Relaxed structures: Zr2Ge

In Zr2Ge, every Ge atom was replaced by Si or Sn. Each began in the structure of Zr2Ge, and the atoms and the lattice relaxed within its symmetry.

Zr2Ge (P4/nmm), relaxed in PBEsol (GPAW):
{"group": "P4/nmm", "origin": 2, "cell": {"a": 3.9, "c": 7.683}, "sites": [["Ge", "2c", 0.25, 0.25, 0.275], ["Zr", "2a", 0.25, 0.75, 0], ["Zr", "2c", 0.25, 0.25, 0.6367]]}

Zr2Ge (P4/nmm), relaxed in TM (VASP):
{"group": "P4/nmm", "origin": 2, "cell": {"a": 3.93, "c": 7.679}, "sites": [["Ge", "2c", 0.25, 0.25, 0.2762], ["Zr", "2a", 0.25, 0.75, 0], ["Zr", "2c", 0.25, 0.25, 0.638]]}

Zr2Si (P4/nmm), relaxed in TM (VASP):
{"group": "P4/nmm", "origin": 2, "cell": {"a": 3.9, "c": 7.615}, "sites": [["Si", "2c", 0.25, 0.25, 0.2724], ["Zr", "2a", 0.25, 0.75, 0], ["Zr", "2c", 0.25, 0.25, 0.6369]]}

Zr2Sn (P4/nmm), relaxed in PBEsol (GPAW):
{"group": "P4/nmm", "origin": 2, "cell": {"a": 4.065, "c": 8.025}, "sites": [["Sn", "2c", 0.25, 0.25, 0.2761], ["Zr", "2a", 0.25, 0.75, 0], ["Zr", "2c", 0.25, 0.25, 0.6398]]}

Zr2Sn (P4/nmm), relaxed in TM (VASP):
{"group": "P4/nmm", "origin": 2, "cell": {"a": 4.103, "c": 8.044}, "sites": [["Sn", "2c", 0.25, 0.25, 0.2752], ["Zr", "2a", 0.25, 0.75, 0], ["Zr", "2c", 0.25, 0.25, 0.6411]]}

Zr2Sn (P4/nmm), held on the lattice of Zr2Ge, relaxed in r2SCAN (VASP):
{"group": "P4/nmm", "origin": 2, "cell": {"a": 3.954, "c": 7.736}, "sites": [["Sn", "2c", 0.25, 0.25, 0.2777], ["Zr", "2a", 0.25, 0.75, 0], ["Zr", "2c", 0.25, 0.25, 0.6408]]}

Zr2Sn (P4/nmm), held on the lattice of Zr2Ge, relaxed in PBEsol (GPAW):
{"group": "P4/nmm", "origin": 2, "cell": {"a": 3.9, "c": 7.683}, "sites": [["Sn", "2c", 0.25, 0.25, 0.2774], ["Zr", "2a", 0.25, 0.75, 0], ["Zr", "2c", 0.25, 0.25, 0.6391]]}

Zr2Sn (P4/nmm), held on the lattice of Zr2Ge, relaxed in TM (VASP):
{"group": "P4/nmm", "origin": 2, "cell": {"a": 3.93, "c": 7.684}, "sites": [["Sn", "2c", 0.25, 0.25, 0.2775], ["Zr", "2a", 0.25, 0.75, 0], ["Zr", "2c", 0.25, 0.25, 0.6405]]}
